Relaxed structures: Zr3SnO8

In Zr3SnO8, every Sn atom was replaced by Ge or Pb. Each began in the structure of Zr3SnO8, and the atoms and the lattice relaxed within its symmetry.

Zr3SnO8 (P-43m), relaxed in PBEsol (our DFT code):
{"group": "P-43m", "cell": {"a": 5.109}, "sites": [["O", "4e", 0.2234, 0.2234, 0.2234], ["O", "4e", 0.2885, 0.2885, 0.7115], ["Sn", "1a", 0, 0, 0], ["Zr", "3c", 0, 0.5, 0.5]]}

Zr3SnO8 (P-43m), relaxed in LDA (Quantum ESPRESSO):
{"group": "P-43m", "cell": {"a": 5.072}, "sites": [["O", "4e", 0.2238, 0.2238, 0.2238], ["O", "4e", 0.2879, 0.2879, 0.7121], ["Sn", "1a", 0, 0, 0], ["Zr", "3c", 0, 0.5, 0.5]]}

Zr3GeO8 (P-43m), relaxed in r2SCAN (our DFT code):
{"group": "P-43m", "cell": {"a": 5.066}, "sites": [["Ge", "1a", 0, 0, 0], ["O", "4e", 0.2031, 0.2031, 0.2031], ["O", "4e", 0.301, 0.301, 0.699], ["Zr", "3c", 0, 0.5, 0.5]]}

Zr3GeO8 (P-43m), relaxed in LDA (Quantum ESPRESSO):
{"group": "P-43m", "cell": {"a": 5.01}, "sites": [["Ge", "1a", 0, 0, 0], ["O", "4e", 0.2052, 0.2052, 0.2052], ["O", "4e", 0.2996, 0.2996, 0.7004], ["Zr", "3c", 0, 0.5, 0.5]]}

Zr3PbO8 (P-43m), unstable to distortion according to a learned potential, relaxed in PBEsol (our DFT code):
{"group": "P-43m", "cell": {"a": 5.154}, "sites": [["O", "4e", 0.2318, 0.2318, 0.2318], ["O", "4e", 0.2866, 0.2866, 0.7134], ["Pb", "1a", 0, 0, 0], ["Zr", "3c", 0, 0.5, 0.5]]}

Zr3PbO8 (P-43m), unstable to distortion according to a learned potential, relaxed in LDA (Quantum ESPRESSO):
{"group": "P-43m", "cell": {"a": 5.114}, "sites": [["O", "4e", 0.2318, 0.2318, 0.2318], ["O", "4e", 0.2861, 0.2861, 0.7139], ["Pb", "1a", 0, 0, 0], ["Zr", "3c", 0, 0.5, 0.5]]}

Zr3GeO8 (P-43m), held on the lattice of Zr3SnO8, relaxed in r2SCAN (our DFT code):
{"group": "P-43m", "cell": {"a": 5.128}, "sites": [["Ge", "1a", 0, 0, 0], ["O", "4e", 0.202, 0.202, 0.202], ["O", "4e", 0.3025, 0.3025, 0.6975], ["Zr", "3c", 0, 0.5, 0.5]]}

Zr3GeO8 (P-43m), held on the lattice of Zr3SnO8, relaxed in PBEsol (our DFT code):
{"group": "P-43m", "cell": {"a": 5.109}, "sites": [["Ge", "1a", 0, 0, 0], ["O", "4e", 0.204, 0.204, 0.204], ["O", "4e", 0.3016, 0.3016, 0.6984], ["Zr", "3c", 0, 0.5, 0.5]]}

Zr3GeO8 (P-43m), held on the lattice of Zr3SnO8, relaxed in LDA (Quantum ESPRESSO):
{"group": "P-43m", "cell": {"a": 5.072}, "sites": [["Ge", "1a", 0, 0, 0], ["O", "4e", 0.2041, 0.2041, 0.2041], ["O", "4e", 0.3012, 0.3012, 0.6988], ["Zr", "3c", 0, 0.5, 0.5]]}
